Relaxed structures: Y4Zn3Al

One point defect at a time was put into Y4Zn3Al: Al vacancy; Y vacancy (next to 2 Al and 6 Zn); C interstitial. The perfect cell has 32 atoms. Its lattice was held, and the atoms relaxed.

Y4Zn3Al (Pmmm), relaxed in r2SCAN:
{"group": "Pmmm", "cell": {"a": 3.564, "b": 5.068, "c": 10.138}, "sites": [["Al", "1h", 0.5, 0.5, 0.5], ["Y", "1a", 0, 0, 0], ["Y", "1c", 0, 0, 0.5], ["Y", "2r", 0, 0.5, 0.2464], ["Zn", "1f", 0.5, 0.5, 0], ["Zn", "2s", 0.5, 0, 0.2518]]}

Y4Zn3Al (Pmmm), relaxed in PBEsol:
{"group": "Pmmm", "cell": {"a": 3.525, "b": 5.005, "c": 10.021}, "sites": [["Al", "1h", 0.5, 0.5, 0.5], ["Y", "1a", 0, 0, 0], ["Y", "1c", 0, 0, 0.5], ["Y", "2r", 0, 0.5, 0.2466], ["Zn", "1f", 0.5, 0.5, 0], ["Zn", "2s", 0.5, 0, 0.2521]]}

A neutral Al vacancy in Y4Zn3Al (Pmmm), 32-atom cell, relaxed in r2SCAN:
{"group": "Fmmm", "cell": {"a": 10.136, "b": 14.257, "c": 20.276}, "sites": [["Al", "4a", 0, 0, 0], ["Al", "8h", 0, 0.2472, 0], ["Y", "16k", 0.25, 0.1258, 0.25], ["Y", "16m", 0, 0.124, 0.3735], ["Y", "16m", 0, 0.1255, 0.1266], ["Y", "16o", 0.2416, 0.1227, 0.5], ["Zn", "8c", 0, 0.25, 0.25], ["Zn", "8i", 0, 0, 0.2481], ["Zn", "16j", 0.25, 0.25, 0.1231], ["Zn", "16n", 0.2469, 0, 0.1252]]}

A neutral Al vacancy in Y4Zn3Al (Pmmm), 32-atom cell, relaxed in PBEsol:
{"group": "Fmmm", "cell": {"a": 10.01, "b": 14.098, "c": 20.042}, "sites": [["Al", "4a", 0, 0, 0], ["Al", "8h", 0, 0.246, 0], ["Y", "16k", 0.25, 0.1259, 0.25], ["Y", "16m", 0, 0.124, 0.3738], ["Y", "16m", 0, 0.1256, 0.1266], ["Y", "16o", 0.2411, 0.1225, 0.5], ["Zn", "8c", 0, 0.25, 0.25], ["Zn", "8i", 0, 0, 0.2479], ["Zn", "16j", 0.25, 0.25, 0.1226], ["Zn", "16n", 0.2449, 0, 0.1257]]}

A neutral Y vacancy (next to 2 Al and 6 Zn) in Y4Zn3Al (Pmmm), 32-atom cell, relaxed in r2SCAN (doubtful: the cell, or its vacuum, may be too small for this result):
{"group": "Fmm2", "cell": {"a": 10.136, "b": 14.257, "c": 20.276}, "sites": [["Al", "8c", 0, 0.1006, 0.0256], ["Al", "8c", 0, 0.136, 0.4782], ["Y", "4a", 0, 0, 0.1626], ["Y", "4a", 0, 0, 0.3618], ["Y", "4a", 0, 0, 0.6098], ["Y", "8b", 0.25, 0.25, 0.0038], ["Y", "8b", 0.25, 0.25, 0.2438], ["Y", "8c", 0, 0.1784, 0.8816], ["Y", "8c", 0, 0.2407, 0.6222], ["Y", "8d", 0.216, 0, 0.7629], ["Y", "8d", 0.248, 0, 0.9818], ["Zn", "8c", 0, 0.1329, 0.741], ["Zn", "8c", 0, 0.1542, 0.2693], ["Zn", "16e", 0.1967, 0.1549, 0.3742], ["Zn", "16e", 0.239, 0.1074, 0.1188]]}

A neutral Y vacancy (next to 2 Al and 6 Zn) in Y4Zn3Al (Pmmm), 32-atom cell, relaxed in PBEsol (doubtful: the cell, or its vacuum, may be too small for this result):
{"group": "Fmm2", "cell": {"a": 10.01, "b": 14.098, "c": 20.042}, "sites": [["Al", "8c", 0, 0.1009, 0.0268], ["Al", "8c", 0, 0.1355, 0.4788], ["Y", "4a", 0, 0, 0.164], ["Y", "4a", 0, 0, 0.362], ["Y", "4a", 0, 0, 0.6102], ["Y", "8b", 0.25, 0.25, 0.0038], ["Y", "8b", 0.25, 0.25, 0.243], ["Y", "8c", 0, 0.1764, 0.882], ["Y", "8c", 0, 0.24, 0.6221], ["Y", "8d", 0.2176, 0, 0.7633], ["Y", "8d", 0.2471, 0, 0.9809], ["Zn", "8c", 0, 0.1317, 0.7407], ["Zn", "8c", 0, 0.1549, 0.2698], ["Zn", "16e", 0.196, 0.1558, 0.3736], ["Zn", "16e", 0.2385, 0.1068, 0.1183]]}

A neutral C interstitial in Y4Zn3Al (Pmmm), 32-atom cell, relaxed in r2SCAN:
{"group": "Fmmm", "cell": {"a": 10.136, "b": 14.257, "c": 20.276}, "sites": [["Al", "8h", 0, 0.1225, 0], ["Al", "8h", 0, 0.1358, 0.5], ["C", "4b", 0, 0, 0.5], ["Y", "8d", 0.25, 0, 0.25], ["Y", "8e", 0.25, 0.25, 0], ["Y", "8f", 0.25, 0.25, 0.25], ["Y", "8g", 0.2381, 0, 0.5], ["Y", "8i", 0, 0, 0.126], ["Y", "8i", 0, 0, 0.3804], ["Y", "16m", 0, 0.2476, 0.1297], ["Zn", "16m", 0, 0.1217, 0.2519], ["Zn", "32p", 0.2477, 0.1271, 0.3756]]}

A neutral C interstitial in Y4Zn3Al (Pmmm), 32-atom cell, relaxed in PBEsol:
{"group": "Fmm2", "cell": {"a": 14.098, "b": 20.042, "c": 10.01}, "sites": [["Al", "8d", 0.1221, 0, 0.5028], ["Al", "8d", 0.1372, 0, 0.0028], ["C", "4a", 0, 0, 0.0029], ["Y", "4a", 0, 0, 0.2417], ["Y", "4a", 0, 0, 0.7641], ["Y", "8b", 0.25, 0.25, 0.2529], ["Y", "8c", 0, 0.1198, 0.0029], ["Y", "8c", 0, 0.1263, 0.5029], ["Y", "8c", 0, 0.25, 0.2529], ["Y", "8d", 0.25, 0, 0.2528], ["Y", "16e", 0.2474, 0.1298, 0.5029], ["Zn", "16e", 0.1221, 0.2481, 0.0028], ["Zn", "16e", 0.1269, 0.1243, 0.2513], ["Zn", "16e", 0.1269, 0.1243, 0.7547]]}
